Relaxed structures: Ta2Pd9Au

One point defect at a time was put into Ta2Pd9Au: Pd vacancy (site 4 of 4); Pd-on-Ta antisite. The perfect cell has 24 atoms. Its lattice was held, and the atoms relaxed.

A neutral Pd vacancy (site 4 of 4) in Ta2Pd9Au (P4/mmm), 24-atom cell, relaxed in r2SCAN (VASP):
23
Lattice="-3.9479 3.9479 0 -3.9479 -3.9479 0 0 -3.9479 11.8709" pbc="T T T"
Pd -5.876 1.974 0.021
Pd -2.02 1.974 0.021
Au -3.948 -3.871 0.068
Au -3.948 -0.077 0.068
Pd -5.922 0 2.087
Pd -1.974 0 2.087
Pd -3.948 1.974 2.096
Ta -3.948 -3.94 3.851
Ta -3.948 -0.008 3.851
Pd -5.819 -1.974 3.981
Pd -2.076 -1.974 3.981
Pd -3.948 1.974 5.841
Pd -3.948 -1.974 5.949
Pd -5.922 0 5.918
Pd -1.974 0 5.918
Pd -5.947 -1.974 7.842
Pd -1.948 -1.974 7.842
Ta -3.948 -3.94 8.014
Ta -3.948 -0.008 8.014
Pd -3.948 -5.922 9.803
Pd -5.922 -3.948 9.796
Pd -1.974 -3.948 9.796
Pd -3.948 -1.974 9.791

A neutral Pd vacancy (site 4 of 4) in Ta2Pd9Au (P4/mmm), 24-atom cell, relaxed in PBEsol (VASP):
23
Lattice="-3.9148 3.9148 0 -3.9148 -3.9148 0 0 -3.9148 11.7696" pbc="T T T"
Pd -5.831 1.957 0.021
Pd -1.999 1.957 0.021
Au -3.915 -3.842 0.064
Au -3.915 -0.073 0.064
Pd -5.872 0 2.055
Pd -1.957 0 2.055
Pd -3.915 1.957 2.061
Ta -3.915 -3.901 3.814
Ta -3.915 -0.014 3.814
Pd -5.793 -1.957 3.943
Pd -2.037 -1.957 3.943
Pd -3.915 1.957 5.807
Pd -3.915 -1.957 5.885
Pd -5.872 0 5.868
Pd -1.957 0 5.868
Pd -5.889 -1.957 7.784
Pd -1.94 -1.957 7.784
Ta -3.915 -3.909 7.942
Ta -3.915 -0.006 7.942
Pd -3.915 -5.872 9.731
Pd -5.872 -3.915 9.725
Pd -1.957 -3.915 9.725
Pd -3.915 -1.957 9.722

A neutral Pd-on-Ta antisite in Ta2Pd9Au (P4/mmm), 24-atom cell, relaxed in r2SCAN (VASP):
{"group": "I4mm", "cell": {"a": 5.583, "c": 23.742}, "sites": [["Au", "2a", 0, 0, 0.0003], ["Au", "2a", 0, 0, 0.5008], ["Pd", "2a", 0, 0, 0.1665], ["Pd", "4b", 0, 0.5, 0.1696], ["Pd", "4b", 0, 0.5, 0.3318], ["Pd", "4b", 0, 0.5, 0.4989], ["Pd", "8c", 0.2474, 0.2474, 0.587], ["Pd", "8c", 0.2483, 0.2483, 0.7517], ["Pd", "8c", 0.2498, 0.2498, 0.912], ["Ta", "2a", 0, 0, 0.336], ["Ta", "2a", 0, 0, 0.6609], ["Ta", "2a", 0, 0, 0.8321]]}

A neutral Pd-on-Ta antisite in Ta2Pd9Au (P4/mmm), 24-atom cell, relaxed in PBEsol (VASP):
{"group": "I4mm", "cell": {"a": 5.536, "c": 23.539}, "sites": [["Au", "2a", 0, 0, 0.0003], ["Au", "2a", 0, 0, 0.501], ["Pd", "2a", 0, 0, 0.1663], ["Pd", "4b", 0, 0.5, 0.1692], ["Pd", "4b", 0, 0.5, 0.332], ["Pd", "4b", 0, 0.5, 0.4991], ["Pd", "8c", 0.2481, 0.2481, 0.5865], ["Pd", "8c", 0.2486, 0.2486, 0.7514], ["Pd", "8c", 0.2499, 0.2499, 0.9126], ["Ta", "2a", 0, 0, 0.3358], ["Ta", "2a", 0, 0, 0.6617], ["Ta", "2a", 0, 0, 0.8325]]}
